Relaxed structures: BiSbSeTe2

One point defect at a time was put into BiSbSeTe2: Te vacancy (next to 3 Bi and 3 Sb); Se interstitial. The perfect cell has 30 atoms. Its lattice was held, and the atoms relaxed.

BiSbSeTe2 (P1), relaxed in PBE+D3(BJ) (VASP):
30
Lattice="7.3358 -4.2509 0.0498 -2.3749 4.2509 9.8877 -7.3358 -8.5018 -0.0498" pbc="T T T"
Se 0.011 -8.503 0.047
Te -3.727 -6.377 -0.004
Te 3.609 -6.377 0.045
Se 0.011 -4.252 0.047
Te 3.609 -2.126 0.045
Se 0.011 -0.001 0.047
Bi -1.202 -10.631 1.846
Bi -1.202 -6.38 1.846
Bi -1.202 -2.129 1.846
Sb -4.855 -8.503 2.014
Sb -4.855 -4.252 2.014
Sb 2.48 -4.252 2.064
Se -2.496 -8.506 3.382
Se -2.496 -4.255 3.382
Se 4.84 -4.255 3.432
Te -6.076 -6.378 3.72
Te 1.26 -6.378 3.77
Te 1.26 -2.127 3.77
Te -3.5 -6.375 6.125
Te -3.5 -2.124 6.125
Te 3.836 -2.124 6.175
Te -7.358 -4.247 6.284
Te -0.022 -4.247 6.334
Te -0.022 0.004 6.334
Bi -4.737 -4.249 7.94
Bi -4.737 0.002 7.94
Sb -1.236 -6.371 8.022
Sb -1.236 -2.121 8.022
Bi 2.599 0.002 7.99
Sb -1.236 2.13 8.022

A neutral Te vacancy (next to 3 Bi and 3 Sb) in BiSbSeTe2 (P1), 30-atom cell, relaxed in PBE+D3(BJ) (VASP):
29
Lattice="7.3358 -4.2509 0.0498 -2.3749 4.2509 9.8877 -7.3358 -8.5018 -0.0498" pbc="T T T"
Te -3.696 -10.588 0.024
Se -0.002 -8.501 0.039
Se 0.006 -4.279 0.022
Se 0.005 0.014 0.06
Bi -1.546 -6.4 1.537
Bi -1.209 -2.142 1.811
Bi -1.189 -10.633 1.883
Sb -4.764 -8.395 2
Sb -4.825 -4.316 2.022
Sb 2.459 -4.295 2.042
Se -2.483 -4.298 3.342
Se -2.479 -8.456 3.39
Se 4.831 -4.274 3.423
Te 1.18 -6.453 3.61
Te 1.297 -2.075 3.688
Te -6.029 -6.369 3.801
Te -3.523 -2.155 6.068
Te 3.807 -2.164 6.242
Te -3.433 -6.277 6.345
Te 0.031 -4.272 6.297
Te -7.333 -4.234 6.33
Te -0.004 0.014 6.341
Sb -1.241 -2.144 7.956
Bi -4.724 -0.095 7.968
Sb -1.224 2.127 8.038
Sb -1.125 -6.346 8.095
Bi -4.758 -4.088 8.117
Bi 2.597 -0.003 8.068
Te 1.224 -2.177 9.911

A neutral Se interstitial in BiSbSeTe2 (P1), 30-atom cell, relaxed in PBE+D3(BJ) (VASP):
31
Lattice="7.3358 -4.2509 0.0498 -2.3749 4.2509 9.8877 -7.3358 -8.5018 -0.0498" pbc="T T T"
Se 0.023 -4.281 0.021
Te -3.554 -6.328 0.06
Se 0.107 -8.453 0.167
Bi -1.336 -10.697 1.629
Sb -4.973 -8.622 1.753
Bi -1.186 -2.16 1.813
Bi -1.102 -6.403 1.901
Sb 2.432 -4.339 2.031
Sb -4.702 -4.238 2.047
Se -2.672 -8.534 3.169
Se 4.799 -4.283 3.319
Se -2.365 -4.194 3.417
Te 1.27 -2.132 3.696
Te -5.239 -6.559 3.841
Te 1.349 -6.414 3.84
Se -0.328 -10.063 4.082
Te 3.828 -2.138 6.043
Te -3.463 -2.167 6.137
Te -3.258 -6.352 6.338
Te -0.059 -0.034 6.293
Te 0 -4.278 6.375
Te -7.27 -4.1 6.513
Bi 2.59 -0.065 7.87
Bi -4.687 0.003 7.878
Sb -1.195 -2.128 8.033
Sb -1.279 2.128 7.953
Bi -4.63 -4.226 8.064
Sb -1.112 -6.302 8.273
Te 1.125 2.027 9.799
Te 1.269 -2.147 9.905
Se 4.917 -0.051 9.851
